Relaxed structures: Ti4VCN4

The amount of O in Ti4VCN4 was varied, by putting it in place of one N atom (site 3 of 4) in cells of 30 and 10 atoms. In each cell the atoms and the lattice relaxed.

O substituting for N (site 3 of 4) in Ti4VCN4 (R3m), 8.33% O, spin-polarized, relaxed in PBE (VASP):
30
Lattice="-0.001 5.2053 -0.0001 4.5074 -2.6035 -0.0001 -1.5018 -0.867 -12.2779" pbc="T T T"
N 0.002 -0.001 -11.084
N 3.003 -0.001 -11.079
N 1.502 2.605 -11.084
Ti 3.002 -1.728 -9.813
Ti 1.507 0.861 -9.813
Ti -0.003 3.469 -9.812
C 1.504 -0.867 -8.574
C -0.001 1.736 -8.575
C 3.005 1.734 -8.575
Ti 0.002 0 -7.37
Ti 1.503 2.604 -7.37
Ti 3.004 -0.001 -7.302
N 3.006 -1.699 -6.054
N 1.535 0.85 -6.054
N -0.031 3.452 -6.05
V 0.15 1.643 -4.954
V 3 1.91 -4.954
V 1.36 -0.95 -4.949
N 0 0 -3.702
O 3.003 -0.002 -3.676
N 1.502 2.602 -3.702
Ti 0.062 3.506 -2.452
Ti 3.004 -1.809 -2.444
Ti 1.439 0.903 -2.444
N 1.512 -0.862 -1.264
N -0.012 1.742 -1.265
N 3.004 1.721 -1.265
Ti 3.007 0.001 -0.054
Ti 1.499 2.603 -0.01
Ti -0.001 5.202 -0.01

O substituting for N (site 3 of 4) in Ti4VCN4 (R3m), 25% O, spin-polarized, relaxed in PBE (VASP):
10
Lattice="1.5064 2.6092 0 -1.5064 2.6092 0 0 -1.7394 12.3783" pbc="T T T"
N 0 3.479 1.219
Ti 0 1.739 2.489
C 0 0 3.709
Ti 0 3.479 4.949
N 0 1.739 6.25
V 0 0 7.253
O 0 3.479 8.703
Ti 0 1.739 10.023
N 0 0 11.137
Ti 0 3.479 12.348
